Crystal record: Ti3PdSi4 (Pm)

The starting structure is that of TiSi (Pnma), with 1/4 of the Ti replaced by Pd in one ordered arrangement.

LDA: plane-wave DFT (VASP), gave the structure
PET-OMat-S: machine-learned potential, relaxed for itself

Computing times, on virtual CPUs of a shared server
Method | k-points | One run
LDA (VASP) | 8×11×6 | 2.8 min on 2 CPUs
revTPSS (VASP) | 8×11×6 | 4.5 min on 4 CPUs
PET-OMat-S | n/a | under 1 s on 1 CPU
One run is the wall time to compute the 8-atom cell from scratch, at fixed geometry with those k-points, plus any analysis of its bands, orbitals and charges, which differs between methods.

The density of states is a broadened average over interpolated bands, and can be 20% or more from the value at the Fermi level itself.

data_Ti3PdSi4
_symmetry_space_group_name_H-M 'Pm'
_symmetry_Int_Tables_number 6
_cell_length_a 4.9
_cell_length_b 3.652
_cell_length_c 6.36
_cell_angle_alpha 90
_cell_angle_beta 90.57
_cell_angle_gamma 90
loop_
_atom_site_label
_atom_site_fract_x
_atom_site_fract_y
_atom_site_fract_z
Si1 0.8574 0.5 0.4486
Si2 0.1442 0 0.5544
Si3 0.349 0 0.0419
Si4 0.6475 0.5 0.9471
Ti1 0.3805 0.5 0.3215
Ti2 0.6358 0 0.6712
Ti3 0.8605 0 0.1781
Pd1 0.1252 0.5 0.8371

Method | Formation energy (eV/atom) | Volume per atom (Å³) | Bulk modulus (GPa) | Density of states within 0.4 eV of E_F (states/eV per atom)
LDA | −0.653 | 14.23 | n/a | 0.62
PET-OMat-S | −0.586 | 14.98 | 136 | n/a

It has no band gap in LDA, and the states at the Fermi level are mainly Ti d.

At 0 K, PET-OMat-S finds a vibration that is very soft or unstable.